Tetragonal La2Y2ScAl3O12 from first principles

This crystal was derived from LaYAl2O6 (I-42m; itself made from LaAlO3 by substitution) by replacing 25% of the Al by Sc in an ordered pattern.

Structure relaxed by PBEsol in the program Quantum ESPRESSO. Also run on that structure: PBE+rVV10L (VASP). Relaxed separately: the machine-learned potential MACE-MPA-0+D3(BJ).

Computing times, on virtual CPUs of a shared server
Method | k-points | One run
PBEsol (Quantum ESPRESSO) | 4×4×3 | 2.7 min on 4 CPUs
PBE+rVV10L (VASP) | 4×4×3 | not given
MACE-MPA-0+D3(BJ) | n/a | under 1 s on 1 CPU
One run is the wall time to compute the 20-atom cell from scratch, at fixed geometry with those k-points, plus any analysis of its bands, orbitals and charges, which differs between methods.

A machine-learned potential finds that this structure, once disturbed, distorts and gains at least 20 meV per atom.

The crystal is tetragonal (P-4). Its primitive cell in extended XYZ format, in Å:
20
Lattice="0 3.78 3.78 0 3.78 -3.78 -7.6675 0 0" pbc="T T T"
O -5.63 2.392 -0.084
O -1.836 6.062 0.006
O -1.836 1.498 -0.006
O -5.63 5.168 0.084
O -5.871 3.864 2.392
O -1.998 3.774 -1.498
O -5.871 3.696 -2.392
O -1.998 3.786 1.498
O -0.092 1.89 1.89
O -3.811 1.89 -1.89
O -0.023 1.89 -1.89
O -3.742 1.89 1.89
Sc -5.751 1.89 1.89
Al -1.917 1.89 -1.89
Al -5.751 1.89 -1.89
Al -1.917 1.89 1.89
Y -0.051 0 0
Y -3.783 3.78 0
La -3.807 0 0
La -0.027 3.78 0

Method | Band gap (eV) | Formation energy (eV/atom) | Volume per atom (Å³) | Harmonic-mean electron mass (m_e)
PBEsol | 3.51 | −3.423 | 10.96 | n/a
MACE-MPA-0+D3(BJ) | n/a | −3.571 | 11.10 | n/a
PBE+rVV10L | 3.54 | n/a | n/a | 0.722

In PBEsol the gap is direct in this ordered cell; the valence edge is mainly O p; the conduction edge is mainly Y d and La d.

At 0 K, MACE-MPA-0+D3(BJ) finds it unstable, with imaginary vibration at the zone centre (down to 158i cm⁻¹).